Relaxed structures: Ni2CoTaO6

In Ni2CoTaO6, every Co atom was replaced by V or Mn. Each began in the structure of Ni2CoTaO6, and the atoms and the lattice relaxed within its symmetry.

Ni2VTaO6 (R3), spin-polarized, relaxed in PBEsol:
{"group": "R3", "cell": {"a": 4.972, "c": 14.055}, "sites": [["Ni", "3a", 0, 0, 0.4991], ["Ni", "3a", 0, 0, 0.9941], ["O", "9b", 0.006, 0.6414, 0.5645], ["O", "9b", 0.0128, 0.3594, 0.0628], ["Ta", "3a", 0, 0, 0.8008], ["V", "3a", 0, 0, 0.3026]]}

Ni2VTaO6 (R3), spin-polarized, relaxed in HSE06:
{"group": "R3", "cell": {"a": 5.08, "c": 13.955}, "sites": [["Ni", "3a", 0, 0, 0.5016], ["Ni", "3a", 0, 0, 0.9981], ["O", "9b", 0.0136, 0.3674, 0.0642], ["O", "9b", 0.0177, 0.7049, 0.8961], ["Ta", "3a", 0, 0, 0.7987], ["V", "3a", 0, 0, 0.2989]]}

Ni2VTaO6 (R3), spin-polarized, relaxed in HSE12:
{"group": "R3", "cell": {"a": 5.078, "c": 13.919}, "sites": [["Ni", "3a", 0, 0, 0.502], ["Ni", "3a", 0, 0, 0.9985], ["O", "9b", 0.0138, 0.3681, 0.0642], ["O", "9b", 0.0175, 0.7055, 0.896], ["Ta", "3a", 0, 0, 0.7985], ["V", "3a", 0, 0, 0.2987]]}

Ni2MnTaO6 (R3), spin-polarized, unstable to distortion according to a learned potential, relaxed in PBEsol:
{"group": "R3", "cell": {"a": 4.984, "c": 13.995}, "sites": [["Mn", "3a", 0, 0, 0.3006], ["Ni", "3a", 0, 0, 0.497], ["Ni", "3a", 0, 0, 0.9946], ["O", "9b", 0.009, 0.3173, 0.3973], ["O", "9b", 0.012, 0.6941, 0.898], ["Ta", "3a", 0, 0, 0.8003]]}
